Relaxed structures: In7N2PAs4

One point defect at a time was put into In7N2PAs4: P-on-In antisite (site 1 of 7); In vacancy (site 5 of 7); P-on-In antisite (site 5 of 7). The perfect cell has 28 atoms. Its lattice was held, and the atoms relaxed.

In7N2PAs4 (Imm2), relaxed in r2SCAN+D3(BJ)-ATM:
{"group": "Imm2", "cell": {"a": 4.077, "b": 4.079, "c": 39.619}, "sites": [["As", "2b", 0, 0.5, 0.2853], ["As", "2b", 0, 0.5, 0.7046], ["As", "2b", 0, 0.5, 0.8661], ["As", "2b", 0, 0.5, 0.9978], ["In", "2a", 0, 0, 0.038], ["In", "2a", 0, 0, 0.1642], ["In", "2a", 0, 0, 0.3259], ["In", "2a", 0, 0, 0.4575], ["In", "2a", 0, 0, 0.6133], ["In", "2a", 0, 0, 0.7447], ["In", "2a", 0, 0, 0.9064], ["N", "2b", 0, 0.5, 0.1386], ["N", "2b", 0, 0.5, 0.432], ["P", "2b", 0, 0.5, 0.5757]]}
